Computed properties of BaLa2Cd (P4mm)

This crystal was derived from BaLa2Ag (P4mm) by replacing Ag by Cd.

Method
r2SCAN: meta-GGA DFT (our DFT code), gave the structure
HSE06: hybrid DFT (our DFT code), relaxed for itself

Computing times, on virtual CPUs of a shared AMD EPYC server
Method | k-points | One run
r2SCAN (our DFT code) | 10×10×4 | 55 s on 1 CPU
r2SCAN+SOC (our DFT code) | 10×10×4 | 2 min on 1 CPU
HSE06 (our DFT code) | 8×8×3 | 98 s on 2 CPUs
One run is the wall time to compute the 4-atom cell from scratch, at fixed geometry with those k-points, plus any analysis of its bands, orbitals and charges, which differs between methods.

The plasma energy is the unscreened one, from the bands' slopes on the Fermi surface, which was sampled on a fine grid of its own, and not on the k-mesh. It is not the plasmon's energy, which is shifted by transitions between bands. Among metals that have been measured, Drude fits to optical data mostly come within 10% of such values for simple and noble metals. They are up to about 40% lower for transition metals and their compounds, and lower still for strongly correlated ones. The mean over directions is a root mean square. The product ρλ of resistivity and mean free path follows from the Fermi surface alone, which was sampled on a fine grid of its own, and not on the k-mesh. It assumes one mean free path λ for all electrons, and gives neither ρ nor λ by itself. The smaller it is, the less resistivity a thin film's or wire's surfaces add. As a guide to real films it is rough: among metals that have been measured, fits to resistivity against thickness match it for some, and are larger for most, at times tenfold. The mean over directions is a harmonic one, and can be far from the value in any one direction: here the values in the basal plane and along c differ by a factor of up to 1.8. HSE06 tends to make a metal's bands too wide and its moments too large, so a GGA is often nearer to measurement.

Structure
{"space_group": "P4mm (No. 99)", "abc_angstrom": [3.975, 3.975, 9.738], "angles": [90, 90, 90], "sites": [["Cd", "1b", 0.5, 0.5, 0.2368], ["Ba", "1a", 0, 0, 0.9967], ["La", "1a", 0, 0, 0.4232], ["La", "1b", 0.5, 0.5, 0.6573]]}

Stability
At 0 K, PBEsol in our DFT code finds an imaginary vibration in a supercell of 128 atoms, which may only come from too few k-points, though HSE06 finds no imaginary vibration at the zone centre.

Properties
Property | Method and value
Formation energy (eV/atom) | r2SCAN gives −0.132, HSE06 gives −0.120
Volume per atom (Å³) | r2SCAN gives 38.47, HSE06 gives 39.75
Drude plasma energy (mean over directions), in eV | r2SCAN gives 3.19
Resistivity times mean free path, ρλ (mean over directions), in 10⁻¹⁶ Ω m² | r2SCAN gives 16.6

It has no band gap in r2SCAN, and the states at the Fermi level are mainly La d. It has none in HSE06 either. Local-orbital WC in the program SIESTA disagrees on the volume per atom, giving 35.25 Å³. PBEsol in our DFT code disagrees on the volume per atom, giving 35.39 Å³.